Relaxed structures: InGa2AlSb4

In InGa2AlSb4, a fraction x of the Al atoms was replaced by Au. Every composition used one cell of 16 atoms with 2 of these sites, and the atoms and the lattice relaxed.

InGa2AuSb4 (Pm), relaxed in PBE (VASP):
{"group": "Pm", "cell": {"a": 7.585, "b": 4.46, "c": 7.831, "beta": 108.06}, "sites": [["Au", "1a", 0.5079, 0, 0.5161], ["Ga", "1a", 0.9989, 0, 0.9962], ["Ga", "1b", 0.505, 0.5, 0.0047], ["In", "1b", 0.9975, 0.5, 0.4984], ["Sb", "1a", 0.1365, 0, 0.3557], ["Sb", "1a", 0.6254, 0, 0.8784], ["Sb", "1b", 0.1299, 0.5, 0.8814], ["Sb", "1b", 0.5988, 0.5, 0.3691]]}
